Relaxed structures: Ti7Sn4

In Ti7Sn4, every Sn atom was replaced by Si, Ge, In or Pb. Each began in the structure of Ti7Sn4, and the atoms and the lattice relaxed within its symmetry.

Ti7Sn4 (R-3m), relaxed in PBEsol (VASP):
{"group": "R-3m", "cell": {"a": 5.634, "c": 22.097}, "sites": [["Sn", "6c", 0, 0, 0.1217], ["Sn", "6c", 0, 0, 0.332], ["Ti", "3a", 0, 0, 0], ["Ti", "18h", 0.0081, 0.504, 0.1072]]}

Ti7Pb4 (R-3m), relaxed in r2SCAN (VASP):
{"group": "R-3m", "cell": {"a": 5.777, "c": 22.619}, "sites": [["Pb", "6c", 0, 0, 0.1216], ["Pb", "6c", 0, 0, 0.3319], ["Ti", "3a", 0, 0, 0], ["Ti", "18h", 0.0096, 0.5048, 0.1077]]}

Ti7Pb4 (R-3m), held on the lattice of Ti7Sn4, relaxed in PBEsol (VASP):
{"group": "R-3m", "cell": {"a": 5.634, "c": 22.097}, "sites": [["Pb", "6c", 0, 0, 0.1218], ["Pb", "6c", 0, 0, 0.3316], ["Ti", "3a", 0, 0, 0], ["Ti", "18h", 0.0108, 0.5054, 0.1074]]}
